Relaxed structures: CuAl3

Films of CuAl3 with (010) faces were cut to different thicknesses. Each has the bulk's composition, and bare surfaces. Indices refer to the conventional cell of the ordered crystal (C2/m). On the cubic axes of the simpler crystal in which Al and Cu aren't told apart, (010) is of the type {110}. The in-plane lattice was held at the bulk's, and all atoms relaxed.

The (010) surface of CuAl3 (C2/m), 7.0 Å film, relaxed in PBEsol:
20
Lattice="4.7808 0 0 -1.7669 8.8064 0 0 0 18.6008" pbc="T T F"
Al 0 0 6.534
Al 3.079 2.164 6.478
Al -0.065 6.642 6.478
Cu 1.507 4.403 6.813
Al 0.776 2.256 7.886
Al -0.883 4.403 7.851
Al 2.237 6.55 7.886
Cu 2.39 0 7.958
Al 0 0 9.3
Al 3.115 2.125 9.3
Cu 1.507 4.403 9.3
Al -0.101 6.681 9.3
Cu 2.39 0 10.643
Al 0.776 2.256 10.715
Al -0.883 4.403 10.75
Al 2.237 6.55 10.715
Cu 1.507 4.403 11.787
Al 0 0 12.066
Al 3.079 2.164 12.122
Al -0.065 6.642 12.122

The (010) surface of CuAl3 (C2/m), 8.4 Å film, relaxed in PBEsol:
24
Lattice="4.7808 0 0 -1.7669 8.8064 0 0 0 20.001" pbc="T T F"
Al 0 0 6.623
Al 3.105 2.134 6.558
Al -0.091 6.672 6.558
Cu 1.507 4.403 6.867
Al -0.883 4.403 7.788
Al 0.781 2.262 7.874
Al 2.232 6.545 7.874
Cu 2.39 0 7.993
Al 3.125 2.125 9.315
Al -0.111 6.681 9.315
Al 0 0 9.364
Cu 1.507 4.403 9.383
Cu 2.39 0 10.618
Al -0.883 4.403 10.637
Al 0.772 2.278 10.686
Al 2.241 6.529 10.686
Cu 1.507 4.403 12.008
Al 3.116 2.141 12.127
Al -0.102 6.665 12.127
Al 0 0 12.213
Cu 2.39 0 13.134
Al 0.792 2.269 13.443
Al -0.883 4.403 13.378
Al 2.221 6.538 13.443

The (010) surface of CuAl3 (C2/m), 9.8 Å film, relaxed in PBEsol:
28
Lattice="4.7808 0 0 -1.7669 8.8064 0 0 0 21.4012" pbc="T T F"
Al 3.072 2.145 6.542
Al -0.058 6.661 6.542
Al 0 0 6.584
Cu 1.507 4.403 6.893
Al -0.883 4.403 7.847
Al 0.762 2.259 7.891
Al 2.251 6.547 7.891
Cu 2.39 0 8.027
Al 0 0 9.317
Al 3.108 2.121 9.305
Al -0.095 6.685 9.305
Cu 1.507 4.403 9.421
Cu 2.39 0 10.701
Al 0.754 2.264 10.701
Al -0.883 4.403 10.701
Al 2.26 6.543 10.701
Cu 1.507 4.403 11.98
Al 0 0 12.084
Al 3.108 2.121 12.096
Al -0.095 6.685 12.096
Cu 2.39 0 13.375
Al 0.762 2.259 13.51
Al 2.251 6.547 13.51
Al -0.883 4.403 13.554
Cu 1.507 4.403 14.508
Al 0 0 14.817
Al 3.072 2.145 14.859
Al -0.058 6.661 14.859
